Crystal record: Hg2SnBi5 (Cm)

This crystal was built from Hg2InBi5 (Cm) by replacing In by Sn.

Structure relaxed by PBEsol in the program VASP.

Computing times, on virtual CPUs of a shared Intel Xeon server
Method | k-points | One run
PBEsol (VASP) | 7×7×8 | 2.9 min on 4 CPUs
One run is the wall time to compute the 8-atom cell from scratch, at fixed geometry with those k-points, plus any analysis of its bands, orbitals and charges, which differs between methods.

A machine-learned potential finds that this structure, once disturbed, distorts and gains at least 15 meV per atom. The density of states is a broadened average over interpolated bands, and can be 20% or more from the value at the Fermi level itself.

Monoclinic, Cm (No. 8), with a = 9.651 Å, b = 8.796 Å, c = 7.006 Å, β = 129.2°
Sn 2a (0.044, 0, 0.443)
Hg 2a (0.023, 0, 0.001), 2a (0.441, 0, 0.461)
Bi 2a (0.412, 0, 0.000), 4b (0.194, 0.302, 0.956), 4b (0.274, 0.304, 0.491)

Property | PBEsol
Formation energy (eV/atom) | 0.045
Volume per atom (Å³) | 28.80
Density of states at E_F (states/eV per atom) | 0.47

It has no band gap in PBEsol, and the states at the Fermi level are mainly Bi p. r2SCAN in the program VASP has no result, as its relaxation didn't settle in 14 steps. The machine-learned potential PET-OMat-S has no result, as it relaxes the crystal to another structure.

In PBEsol it is unstable against its elements.